Relaxed structures: LaAlO3

The amount of Ge in LaAlO3 was varied, by putting it in place of one Al atom in cells of 40 and 20 atoms. In each cell the atoms and the lattice relaxed.

LaAlO3 (Imma), relaxed in vdW-DF3-opt1 (Quantum ESPRESSO):
{"group": "Imma", "cell": {"a": 5.357, "b": 7.565, "c": 5.38}, "sites": [["Al", "4a", 0, 0, 0], ["La", "4e", 0, 0.25, 0.5011], ["O", "4e", 0, 0.25, 0.0414], ["O", "8g", 0.25, 0.0213, 0.75]]}

LaAlO3 (Imma), relaxed in r2SCAN+D3(BJ) (our DFT code):
{"group": "Imma", "cell": {"a": 5.344, "b": 7.549, "c": 5.357}, "sites": [["Al", "4a", 0, 0, 0], ["La", "4e", 0, 0.25, 0.5006], ["O", "4e", 0, 0.25, 0.0343], ["O", "8g", 0.25, 0.0174, 0.75]]}

LaAlO3 (Imma), relaxed in PBE0 (our DFT code):
{"group": "Imma", "cell": {"a": 5.346, "b": 7.553, "c": 5.366}, "sites": [["Al", "4a", 0, 0, 0], ["La", "4e", 0, 0.25, 0.5011], ["O", "4e", 0, 0.25, 0.0409], ["O", "8g", 0.25, 0.021, 0.75]]}

Ge substituting for Al in LaAlO3 (Imma), 12.5% Ge, relaxed in r2SCAN (our DFT code):
{"group": "C2/m", "cell": {"a": 10.766, "b": 10.76, "c": 9.279, "beta": 125.46}, "sites": [["Al", "2c", 0, 0, 0.5], ["Al", "4f", 0.25, 0.25, 0.5], ["Al", "4g", 0, 0.25, 0], ["Al", "4i", 0.2499, 0, 0.9997], ["Ge", "2d", 0, 0.5, 0.5], ["La", "4i", 0.1207, 0, 0.2475], ["La", "4i", 0.1262, 0.5, 0.247], ["La", "8j", 0.1266, 0.2471, 0.7528], ["O", "4i", 0.1306, 0.5, 0.7477], ["O", "4i", 0.1307, 0, 0.7501], ["O", "8j", 0.1202, 0.3763, 0.4931], ["O", "8j", 0.1221, 0.3753, 0.9935], ["O", "8j", 0.1225, 0.1254, 0.4941], ["O", "8j", 0.1227, 0.1247, 0.9949], ["O", "8j", 0.1314, 0.2501, 0.2508]]}

Ge substituting for Al in LaAlO3 (Imma), 12.5% Ge, relaxed in PBEsol (our DFT code):
{"group": "C2/m", "cell": {"a": 10.77, "b": 10.75, "c": 9.229, "beta": 125.69}, "sites": [["Al", "2c", 0, 0, 0.5], ["Al", "4f", 0.25, 0.25, 0.5], ["Al", "4g", 0, 0.2498, 0], ["Al", "4i", 0.25, 0, 0.9999], ["Ge", "2d", 0, 0.5, 0.5], ["La", "4i", 0.12, 0, 0.2477], ["La", "4i", 0.1262, 0.5, 0.2465], ["La", "8j", 0.1269, 0.2472, 0.7529], ["O", "4i", 0.1398, 0, 0.7501], ["O", "4i", 0.1429, 0.5, 0.7482], ["O", "8j", 0.1143, 0.376, 0.481], ["O", "8j", 0.1172, 0.3753, 0.9839], ["O", "8j", 0.1177, 0.1254, 0.4847], ["O", "8j", 0.1179, 0.1248, 0.9852], ["O", "8j", 0.1414, 0.2496, 0.2508]]}

Ge substituting for Al in LaAlO3 (Imma), 12.5% Ge, relaxed in vdW-DF3-opt1 (Quantum ESPRESSO):
{"group": "C2/m", "cell": {"a": 10.805, "b": 10.788, "c": 9.259, "beta": 125.69}, "sites": [["Al", "2c", 0, 0, 0.5], ["Al", "4f", 0.25, 0.25, 0.5], ["Al", "4g", 0, 0.2498, 0], ["Al", "4i", 0.2498, 0, 0.9996], ["Ge", "2d", 0, 0.5, 0.5], ["La", "4i", 0.1203, 0, 0.2478], ["La", "4i", 0.1262, 0.5, 0.2467], ["La", "8j", 0.1269, 0.2473, 0.7528], ["O", "4i", 0.1385, 0, 0.75], ["O", "4i", 0.1414, 0.5, 0.7483], ["O", "8j", 0.1152, 0.376, 0.4827], ["O", "8j", 0.1179, 0.3753, 0.9853], ["O", "8j", 0.1185, 0.1254, 0.4861], ["O", "8j", 0.1186, 0.1248, 0.9865], ["O", "8j", 0.14, 0.2496, 0.2508]]}

Ge substituting for Al in LaAlO3 (Imma), 25% Ge, spin-polarized, relaxed in r2SCAN (our DFT code):
{"group": "P4/mmm", "cell": {"a": 5.378, "c": 7.622}, "sites": [["Al", "1a", 0, 0, 0], ["Al", "1c", 0.5, 0.5, 0], ["Al", "1d", 0.5, 0.5, 0.5], ["Ge", "1b", 0, 0, 0.5], ["La", "4i", 0, 0.5, 0.2444], ["O", "2g", 0, 0, 0.2524], ["O", "2h", 0.5, 0.5, 0.2519], ["O", "4j", 0.249, 0.249, 0], ["O", "4k", 0.2481, 0.2481, 0.5]]}

Ge substituting for Al in LaAlO3 (Imma), 25% Ge, spin-polarized, relaxed in PBEsol (our DFT code):
{"group": "P4/mmm", "cell": {"a": 5.359, "c": 7.593}, "sites": [["Al", "1a", 0, 0, 0], ["Al", "1c", 0.5, 0.5, 0], ["Al", "1d", 0.5, 0.5, 0.5], ["Ge", "1b", 0, 0, 0.5], ["La", "4i", 0, 0.5, 0.2442], ["O", "2g", 0, 0, 0.2514], ["O", "2h", 0.5, 0.5, 0.2515], ["O", "4j", 0.2491, 0.2491, 0], ["O", "4k", 0.2488, 0.2488, 0.5]]}

Ge substituting for Al in LaAlO3 (Imma), 25% Ge, spin-polarized, relaxed in r2SCAN+D3(BJ) (our DFT code):
{"group": "P4/mmm", "cell": {"a": 5.362, "c": 7.6}, "sites": [["Al", "1a", 0, 0, 0], ["Al", "1c", 0.5, 0.5, 0], ["Al", "1d", 0.5, 0.5, 0.5], ["Ge", "1b", 0, 0, 0.5], ["La", "4i", 0, 0.5, 0.2444], ["O", "2g", 0, 0, 0.2522], ["O", "2h", 0.5, 0.5, 0.2518], ["O", "4j", 0.249, 0.249, 0], ["O", "4k", 0.2482, 0.2482, 0.5]]}

Ge substituting for Al in LaAlO3 (Imma), 25% Ge, spin-polarized, relaxed in PBE0 (our DFT code):
{"group": "P4/mmm", "cell": {"a": 5.374, "c": 7.564}, "sites": [["Al", "1a", 0, 0, 0], ["Al", "1c", 0.5, 0.5, 0], ["Al", "1d", 0.5, 0.5, 0.5], ["Ge", "1b", 0, 0, 0.5], ["La", "4i", 0, 0.5, 0.244], ["O", "2g", 0, 0, 0.2523], ["O", "2h", 0.5, 0.5, 0.2517], ["O", "4j", 0.249, 0.249, 0], ["O", "4k", 0.2478, 0.2478, 0.5]]}

Ge substituting for Al in LaAlO3 (Imma), 25% Ge, spin-polarized, relaxed in HSE06 (our DFT code):
{"group": "P4/mmm", "cell": {"a": 5.373, "c": 7.563}, "sites": [["Al", "1a", 0, 0, 0], ["Al", "1c", 0.5, 0.5, 0], ["Al", "1d", 0.5, 0.5, 0.5], ["Ge", "1b", 0, 0, 0.5], ["La", "4i", 0, 0.5, 0.2439], ["O", "2g", 0, 0, 0.2522], ["O", "2h", 0.5, 0.5, 0.2517], ["O", "4j", 0.249, 0.249, 0], ["O", "4k", 0.2478, 0.2478, 0.5]]}
